Relaxed structures: SrCa2Cu9

Biaxial strain was applied to SrCa2Cu9 in the (0001) plane. Positive strain is tensile. Indices refer to the conventional cell of the ordered crystal (R-3m). The atoms and the rest of the lattice relaxed, so that the only stress is the imposed one.

SrCa2Cu9 (R-3m), relaxed in r2SCAN (VASP):
{"group": "R-3m", "cell": {"a": 5.243, "c": 24.825}, "sites": [["Ca", "6c", 0, 0, 0.1429], ["Cu", "3b", 0, 0, 0.5], ["Cu", "6c", 0, 0, 0.3315], ["Cu", "18h", 0.0052, 0.5026, 0.0814], ["Sr", "3a", 0, 0, 0]]}

SrCa2Cu9 (R-3m), relaxed in PBEsol (VASP):
{"group": "R-3m", "cell": {"a": 5.189, "c": 24.728}, "sites": [["Ca", "6c", 0, 0, 0.1425], ["Cu", "3b", 0, 0, 0.5], ["Cu", "6c", 0, 0, 0.3318], ["Cu", "18h", 0.0037, 0.5018, 0.0816], ["Sr", "3a", 0, 0, 0]]}

SrCa2Cu9 (R-3m), -1% biaxial strain in the (0001) plane, relaxed in r2SCAN (VASP):
{"group": "R-3m", "cell": {"a": 5.191, "c": 25.04}, "sites": [["Ca", "6c", 0, 0, 0.1426], ["Cu", "3b", 0, 0, 0.5], ["Cu", "6c", 0, 0, 0.3317], ["Cu", "18h", 0.0042, 0.5021, 0.0814], ["Sr", "3a", 0, 0, 0]]}

SrCa2Cu9 (R-3m), -1% biaxial strain in the (0001) plane, relaxed in PBEsol (VASP):
{"group": "R-3m", "cell": {"a": 5.137, "c": 24.953}, "sites": [["Ca", "6c", 0, 0, 0.1423], ["Cu", "3b", 0, 0, 0.5], ["Cu", "6c", 0, 0, 0.3319], ["Cu", "18h", 0.0033, 0.5016, 0.0816], ["Sr", "3a", 0, 0, 0]]}

SrCa2Cu9 (R-3m), -2% biaxial strain in the (0001) plane, relaxed in r2SCAN (VASP):
{"group": "R-3m", "cell": {"a": 5.139, "c": 25.282}, "sites": [["Ca", "6c", 0, 0, 0.1423], ["Cu", "3b", 0, 0, 0.5], ["Cu", "6c", 0, 0, 0.3317], ["Cu", "18h", 0.0038, 0.5019, 0.0814], ["Sr", "3a", 0, 0, 0]]}

SrCa2Cu9 (R-3m), -2% biaxial strain in the (0001) plane, relaxed in PBEsol (VASP):
{"group": "R-3m", "cell": {"a": 5.085, "c": 25.175}, "sites": [["Ca", "6c", 0, 0, 0.1421], ["Cu", "3b", 0, 0, 0.5], ["Cu", "6c", 0, 0, 0.332], ["Cu", "18h", 0.0028, 0.5014, 0.0816], ["Sr", "3a", 0, 0, 0]]}

SrCa2Cu9 (R-3m), -3% biaxial strain in the (0001) plane, relaxed in r2SCAN (VASP):
{"group": "R-3m", "cell": {"a": 5.086, "c": 25.551}, "sites": [["Ca", "6c", 0, 0, 0.142], ["Cu", "3b", 0, 0, 0.5], ["Cu", "6c", 0, 0, 0.3318], ["Cu", "18h", 0.0033, 0.5017, 0.0813], ["Sr", "3a", 0, 0, 0]]}

SrCa2Cu9 (R-3m), -3% biaxial strain in the (0001) plane, relaxed in PBEsol (VASP):
{"group": "R-3m", "cell": {"a": 5.033, "c": 25.436}, "sites": [["Ca", "6c", 0, 0, 0.1419], ["Cu", "3b", 0, 0, 0.5], ["Cu", "6c", 0, 0, 0.332], ["Cu", "18h", 0.0025, 0.5013, 0.0815], ["Sr", "3a", 0, 0, 0]]}

SrCa2Cu9 (R-3m), -3% biaxial strain in the (0001) plane, other dimensions held, relaxed in r2SCAN (VASP):
{"group": "R-3m", "cell": {"a": 5.086, "c": 24.825}, "sites": [["Ca", "6c", 0, 0, 0.1426], ["Cu", "3b", 0, 0, 0.5], ["Cu", "6c", 0, 0, 0.3318], ["Cu", "18h", 0.0032, 0.5016, 0.0817], ["Sr", "3a", 0, 0, 0]]}

SrCa2Cu9 (R-3m), -3% biaxial strain in the (0001) plane, other dimensions held, relaxed in PBEsol (VASP):
{"group": "R-3m", "cell": {"a": 5.033, "c": 24.73}, "sites": [["Ca", "6c", 0, 0, 0.1424], ["Cu", "3b", 0, 0, 0.5], ["Cu", "6c", 0, 0, 0.3321], ["Cu", "18h", 0.0022, 0.5011, 0.0819], ["Sr", "3a", 0, 0, 0]]}
